Trigonal CsNaCd2Sb2 from first principles

The starting structure is a calculated one from the Alexandria database (agm004752937).

How was it computed?
r2SCAN: meta-GGA DFT (VASP), gave the structure
HSE06: hybrid DFT (VASP), at the r2SCAN geometry
PBEsol: plane-wave DFT (VASP), relaxed for itself

Computing times, on virtual CPUs of a shared AMD EPYC server
Method | k-points | One run
r2SCAN (VASP) | 8×8×4 | not given
r2SCAN (GPAW) | 8×8×4 | 6.3 min on 2 CPUs
PBEsol (VASP) | 8×8×4 | not given
OFR2 (VASP) | 8×8×4 | not given
HSE06 (VASP) | 6×6×4 | not given
One run is the wall time to compute the 6-atom cell from scratch, at fixed geometry with those k-points, plus any analysis of its bands, orbitals and charges, which differs between methods. HSE06 (VASP) takes its exact exchange from every second k-point along each axis.

Spin-orbit coupling is left out of the properties listed below, though the crystal holds Sb. The density of states is a broadened average over interpolated bands, and can be 20% or more from the value at the Fermi level itself.

What does the calculation predict?
Property | Method and value
Band gap (eV) | r2SCAN gives 0.03, HSE06 gives 0.45, PBEsol gives 0.00
Formation energy (eV/atom) | r2SCAN gives −0.483, PBEsol gives −0.353
Volume per atom (Å³) | r2SCAN gives 32.84, PBEsol gives 31.49
Bulk modulus (GPa) | PBEsol gives 27
Density of states at E_F (states/eV per atom) | PBEsol gives 0.07
Shear modulus (GPa) | PBEsol gives 16

The r2SCAN gap is so narrow that the bands may be crossed or inverted.

What is known of its stability?
At 0 K, PBEsol finds no imaginary vibration at the zone centre.

Where are the atoms?
The crystal is trigonal (P-3m1). Its primitive cell in JSON:
{"lattice_angstrom": [[4.2252, 0.0, -2.4394], [-4.2252, 0.0, -2.4394], [0.0, 9.5597, 0.0]], "species": ["Na", "Cd", "Cd", "Sb", "Sb", "Cs"], "fractional": [[0.0, 0.0, 0.5], [0.3333, 0.6667, 0.3514], [0.6667, 0.3333, 0.6486], [0.3333, 0.6667, 0.7088], [0.6667, 0.3333, 0.2912], [0.0, 0.0, 0.0]]}